Relaxed structures: In2GaAl3Sb6

One point defect at a time was put into In2GaAl3Sb6: Ga-on-In antisite (site 1 of 2); Sb vacancy (site 5 of 6); O interstitial. The perfect cell has 24 atoms. Its lattice was held, and the atoms relaxed.

A neutral Ga-on-In antisite (site 1 of 2) in In2GaAl3Sb6 (Pm), 24-atom cell, relaxed in r2SCAN:
24
Lattice="-7.706 -4.4507 -0.0132 7.706 -4.4507 0.0132 -0.0199 -4.4507 10.8992" pbc="T T T"
In -3.837 -6.676 0.01
Ga -3.836 -2.225 -0.006
Sb -0.102 -8.893 2.619
Sb -0.102 -4.459 2.619
Sb 3.939 -6.676 2.699
Sb -3.762 -6.676 2.826
In 1.281 -6.676 3.648
In 1.253 -2.225 3.633
Al 5.144 -4.469 3.667
Al -2.562 -4.433 3.653
Sb -2.57 -8.913 6.364
Sb -6.444 -6.676 6.438
Sb -2.57 -4.439 6.364
Sb 1.269 -6.676 6.492
Al -5.14 -8.887 7.289
Al 2.566 -8.916 7.303
Ga -1.32 -6.676 7.266
Ga 6.408 -6.676 7.274
Sb -1.228 -11.127 9.918
Sb 2.522 -8.982 9.993
Sb -5.184 -8.821 9.98
Sb -1.321 -6.676 9.951
Al -0.038 -8.904 10.832
Al -0.038 -4.448 10.832

A neutral Ga-on-In antisite (site 1 of 2) in In2GaAl3Sb6 (Pm), 24-atom cell, relaxed in PBEsol:
24
Lattice="-7.6674 -4.4339 -0.0067 7.6674 -4.4339 0.0067 -0.0288 -4.4339 10.851" pbc="T T T"
In -3.816 -6.651 0.014
Ga -3.815 -2.217 -0.002
Sb -0.102 -8.858 2.608
Sb -0.102 -4.444 2.608
Sb 3.915 -6.651 2.683
Sb -3.747 -6.651 2.817
In 1.272 -6.651 3.634
Al 5.114 -4.453 3.648
Al -2.554 -4.414 3.642
In 1.242 -2.217 3.615
Sb -2.562 -8.88 6.34
Sb -2.562 -4.422 6.34
Sb -6.42 -6.651 6.414
Sb 1.254 -6.651 6.463
Ga -1.322 -6.651 7.233
Ga 6.368 -6.651 7.237
Al -5.119 -8.853 7.259
Al 2.548 -8.882 7.265
Sb -1.23 -11.085 9.875
Sb 2.505 -8.948 9.947
Sb -5.162 -8.788 9.94
Sb -1.325 -6.651 9.907
Al -0.045 -8.868 10.783
Al -0.045 -4.433 10.783

A neutral Sb vacancy (site 5 of 6) in In2GaAl3Sb6 (Pm), 24-atom cell, relaxed in r2SCAN:
23
Lattice="-7.706 -4.4507 -0.0132 7.706 -4.4507 0.0132 -0.0199 -4.4507 10.8992" pbc="T T T"
Al 0.034 -8.901 0.085
In -3.796 -6.615 0.076
In -3.796 -2.286 0.076
Sb 0.121 -8.901 2.747
Sb -3.813 -6.761 2.891
Sb 3.893 -6.591 2.905
In 0.999 -6.133 3.399
In 0.999 -2.768 3.399
Al -2.374 -8.901 3.687
Al -3.025 -4.451 3.892
Sb -6.422 -6.714 6.304
Sb 1.284 -6.638 6.318
Sb -2.538 -8.901 6.407
Sb -2.54 -4.451 6.507
Al 2.508 -8.901 7.198
Ga -1.212 -11.087 7.276
Ga -1.212 -6.716 7.276
Al 2.556 -4.451 7.269
Sb -5.232 -8.901 9.932
Sb 2.604 -8.901 9.937
Sb -1.181 -11.149 9.983
Sb -1.181 -6.653 9.983
Al 0.077 -8.901 10.592

A neutral Sb vacancy (site 5 of 6) in In2GaAl3Sb6 (Pm), 24-atom cell, relaxed in PBEsol:
23
Lattice="-7.6674 -4.4339 -0.0067 7.6674 -4.4339 0.0067 -0.0288 -4.4339 10.851" pbc="T T T"
Al -0.007 -8.868 0.034
In -3.72 -6.604 0
In -3.72 -2.264 0
Al 0.22 -4.434 0.218
Sb 0.071 -8.868 2.696
Sb -3.811 -6.733 2.833
Sb 3.857 -6.568 2.839
In 0.993 -6.137 3.259
In 0.993 -2.731 3.259
Al -2.403 -8.868 3.679
Al -3.101 -4.434 3.942
Sb -6.432 -6.71 6.199
Sb 1.235 -6.591 6.205
Sb -2.552 -8.868 6.385
Sb -2.54 -4.434 6.557
Al 2.44 -8.868 7.119
Al 2.513 -4.434 7.217
Ga -1.208 -11.016 7.281
Ga -1.208 -6.719 7.281
Sb -5.217 -8.868 9.889
Sb 2.564 -8.868 9.875
Sb -1.089 -11.007 9.987
Sb -1.089 -6.729 9.987

A neutral O interstitial in In2GaAl3Sb6 (Pm), 24-atom cell, relaxed in r2SCAN:
25
Lattice="-7.706 -4.4507 -0.0132 7.706 -4.4507 0.0132 -0.0199 -4.4507 10.8992" pbc="T T T"
In -3.79 -2.196 0.008
Sb -0.346 -8.631 2.571
Sb -4.06 -6.227 2.647
Sb 0.048 -4.36 2.627
Sb 4.009 -6.908 2.82
O 3.734 -3.639 3.26
In 1.344 -6.635 3.633
In -6.686 -6.361 3.591
Al 5.015 -4.645 3.753
Al -2.355 -4.528 3.752
Sb -2.505 -8.912 6.411
Sb 1.319 -6.656 6.444
Sb -6.398 -6.608 6.376
Sb -2.485 -4.445 6.429
Al -5.115 -8.846 7.176
Ga -1.219 -11.1 7.277
Al 2.617 -8.874 7.279
Ga -1.233 -6.682 7.268
Sb -5.285 -8.772 9.833
Sb -1.196 -11.057 9.914
Sb -1.186 -6.649 9.921
Sb 2.526 -8.85 9.96
Al -0.062 -13.293 10.82
In -3.862 -10.976 10.759
Al 0.012 -8.852 10.846

A neutral O interstitial in In2GaAl3Sb6 (Pm), 24-atom cell, relaxed in PBEsol:
25
Lattice="-7.6674 -4.4339 -0.0067 7.6674 -4.4339 0.0067 -0.0288 -4.4339 10.851" pbc="T T T"
In 3.904 -6.617 0.024
Sb -0.372 -8.553 2.555
Sb -4.057 -6.215 2.644
Sb 0.077 -4.335 2.629
Sb 4.005 -6.934 2.803
O 3.64 -3.68 3.191
In 1.362 -6.607 3.621
In -6.684 -6.295 3.582
Al 4.959 -4.64 3.719
Al -2.312 -4.563 3.755
Sb -6.373 -6.575 6.35
Sb -2.495 -8.869 6.375
Sb 1.311 -6.632 6.418
Sb -2.471 -4.423 6.418
Al -5.092 -8.809 7.135
Ga -1.217 -11.048 7.245
Ga -1.229 -6.654 7.239
Al 2.603 -8.84 7.254
Sb -5.267 -8.72 9.784
Sb -1.2 -11.012 9.872
Sb 2.517 -8.808 9.927
Sb -1.182 -6.631 9.882
In -3.852 -10.913 10.716
Al -0.07 -13.244 10.771
Al 0.01 -8.824 10.809
